Relaxed structures: Ge2SeTe

One point defect at a time was put into Ge2SeTe: Ge vacancy (site 4 of 6); Ge vacancy (site 6 of 6). The perfect cell has 36 atoms. Its lattice was held, and the atoms relaxed.

Ge2SeTe (P3m1), relaxed in LDA (CP2K):
{"group": "P3m1", "cell": {"a": 4.019, "c": 20.372}, "sites": [["Ge", "1a", 0, 0, 0.4843], ["Ge", "1a", 0, 0, 0.995], ["Ge", "1b", "1/3", "2/3", 0.329], ["Ge", "1b", "1/3", "2/3", 0.839], ["Ge", "1c", "2/3", "1/3", 0.1509], ["Ge", "1c", "2/3", "1/3", 0.6611], ["Se", "1b", "1/3", "2/3", 0.0873], ["Se", "1c", "2/3", "1/3", 0.4209], ["Se", "1c", "2/3", "1/3", 0.9308], ["Te", "1a", 0, 0, 0.2532], ["Te", "1a", 0, 0, 0.7632], ["Te", "1b", "1/3", "2/3", 0.5855]]}

A neutral Ge vacancy (site 4 of 6) in Ge2SeTe (P3m1), 36-atom cell, relaxed in r2SCAN (VASP) (doubtful: the result may have an error that comes from the set-up or the analysis):
{"group": "P31m", "cell": {"a": 7.032, "c": 21.634}, "sites": [["Ge", "1a", 0, 0, 0.9966], ["Ge", "2b", "1/3", "2/3", 0.4719], ["Ge", "2b", "1/3", "2/3", 0.9953], ["Ge", "3c", 0, 0.3246, 0.151], ["Ge", "3c", 0, 0.3343, 0.6573], ["Ge", "3c", 0, 0.6656, 0.3269], ["Ge", "3c", 0, 0.6665, 0.8378], ["Se", "3c", 0, 0.3346, 0.9362], ["Se", "3c", 0, 0.3595, 0.4154], ["Se", "3c", 0, 0.6693, 0.0914], ["Te", "1a", 0, 0, 0.2502], ["Te", "1a", 0, 0, 0.7682], ["Te", "2b", "1/3", "2/3", 0.2567], ["Te", "2b", "1/3", "2/3", 0.7681], ["Te", "3c", 0, 0.6674, 0.5889]]}

A neutral Ge vacancy (site 4 of 6) in Ge2SeTe (P3m1), 36-atom cell, relaxed in PBEsol (GPAW) (doubtful: the result may have an error that comes from the set-up or the analysis):
{"group": "P31m", "cell": {"a": 7.0, "c": 20.264}, "sites": [["Ge", "1a", 0, 0, 0.0001], ["Ge", "2b", "1/3", "2/3", 0.4804], ["Ge", "2b", "1/3", "2/3", 0.9984], ["Ge", "3c", 0, 0.3328, 0.8417], ["Ge", "3c", 0, 0.3421, 0.3328], ["Ge", "3c", 0, 0.6632, 0.6613], ["Ge", "3c", 0, 0.6768, 0.1555], ["Se", "3c", 0, 0.3318, 0.0852], ["Se", "3c", 0, 0.6499, 0.4157], ["Se", "3c", 0, 0.6652, 0.9297], ["Te", "1a", 0, 0, 0.2475], ["Te", "1a", 0, 0, 0.7628], ["Te", "2b", "1/3", "2/3", 0.2507], ["Te", "2b", "1/3", "2/3", 0.7621], ["Te", "3c", 0, 0.3328, 0.5851]]}

A neutral Ge vacancy (site 4 of 6) in Ge2SeTe (P3m1), 36-atom cell, relaxed in LDA (CP2K) (doubtful: the result may have an error that comes from the set-up or the analysis):
{"group": "P31m", "cell": {"a": 6.962, "c": 20.372}, "sites": [["Ge", "1a", 0, 0, 0.9993], ["Ge", "2b", "1/3", "2/3", 0.4777], ["Ge", "2b", "1/3", "2/3", 0.9977], ["Ge", "3c", 0, 0.3332, 0.8415], ["Ge", "3c", 0, 0.3411, 0.3313], ["Ge", "3c", 0, 0.6634, 0.6602], ["Ge", "3c", 0, 0.6777, 0.1538], ["Se", "3c", 0, 0.3318, 0.0864], ["Se", "3c", 0, 0.648, 0.4155], ["Se", "3c", 0, 0.6653, 0.9317], ["Te", "1a", 0, 0, 0.2478], ["Te", "1a", 0, 0, 0.7655], ["Te", "2b", "1/3", "2/3", 0.2521], ["Te", "2b", "1/3", "2/3", 0.7645], ["Te", "3c", 0, 0.3329, 0.5855]]}

A neutral Ge vacancy (site 6 of 6) in Ge2SeTe (P3m1), 36-atom cell, relaxed in r2SCAN (VASP) (doubtful: the result may have an error that comes from the set-up or the analysis):
{"group": "P31m", "cell": {"a": 7.032, "c": 21.634}, "sites": [["Ge", "1a", 0, 0, 0.3277], ["Ge", "2b", "1/3", "2/3", 0.3268], ["Ge", "2b", "1/3", "2/3", 0.8249], ["Ge", "3c", 0, 0.3286, 0.4871], ["Ge", "3c", 0, 0.3355, 0.9869], ["Ge", "3c", 0, 0.6596, 0.6655], ["Ge", "3c", 0, 0.6666, 0.1485], ["Se", "1a", 0, 0, 0.0914], ["Se", "2b", "1/3", "2/3", 0.0898], ["Se", "3c", 0, 0.6631, 0.9287], ["Se", "3c", 0, 0.6675, 0.4278], ["Te", "1a", 0, 0, 0.5922], ["Te", "2b", "1/3", "2/3", 0.5934], ["Te", "3c", 0, 0.3328, 0.7582], ["Te", "3c", 0, 0.3333, 0.2571]]}

A neutral Ge vacancy (site 6 of 6) in Ge2SeTe (P3m1), 36-atom cell, relaxed in PBEsol (GPAW) (doubtful: the result may have an error that comes from the set-up or the analysis):
{"group": "P31m", "cell": {"a": 7.0, "c": 20.264}, "sites": [["Ge", "1a", 0, 0, 0.3324], ["Ge", "2b", "1/3", "2/3", 0.3312], ["Ge", "2b", "1/3", "2/3", 0.8376], ["Ge", "3c", 0, 0.3308, 0.152], ["Ge", "3c", 0, 0.3434, 0.6694], ["Ge", "3c", 0, 0.6609, 0.9923], ["Ge", "3c", 0, 0.6719, 0.4895], ["Se", "1a", 0, 0, 0.0868], ["Se", "2b", "1/3", "2/3", 0.084], ["Se", "3c", 0, 0.3331, 0.4204], ["Se", "3c", 0, 0.3409, 0.9254], ["Te", "1a", 0, 0, 0.5862], ["Te", "2b", "1/3", "2/3", 0.5864], ["Te", "3c", 0, 0.6665, 0.2521], ["Te", "3c", 0, 0.6689, 0.7579]]}

A neutral Ge vacancy (site 6 of 6) in Ge2SeTe (P3m1), 36-atom cell, relaxed in LDA (CP2K) (doubtful: the result may have an error that comes from the set-up or the analysis):
{"group": "P31m", "cell": {"a": 6.962, "c": 20.372}, "sites": [["Ge", "1a", 0, 0, 0.3308], ["Ge", "2b", "1/3", "2/3", 0.3298], ["Ge", "2b", "1/3", "2/3", 0.8351], ["Ge", "3c", 0, 0.3314, 0.1499], ["Ge", "3c", 0, 0.3451, 0.6687], ["Ge", "3c", 0, 0.6616, 0.9906], ["Ge", "3c", 0, 0.6719, 0.4877], ["Se", "1a", 0, 0, 0.087], ["Se", "2b", "1/3", "2/3", 0.0851], ["Se", "3c", 0, 0.3335, 0.4221], ["Se", "3c", 0, 0.34, 0.9264], ["Te", "1a", 0, 0, 0.5891], ["Te", "2b", "1/3", "2/3", 0.5886], ["Te", "3c", 0, 0.6664, 0.2535], ["Te", "3c", 0, 0.6708, 0.7599]]}
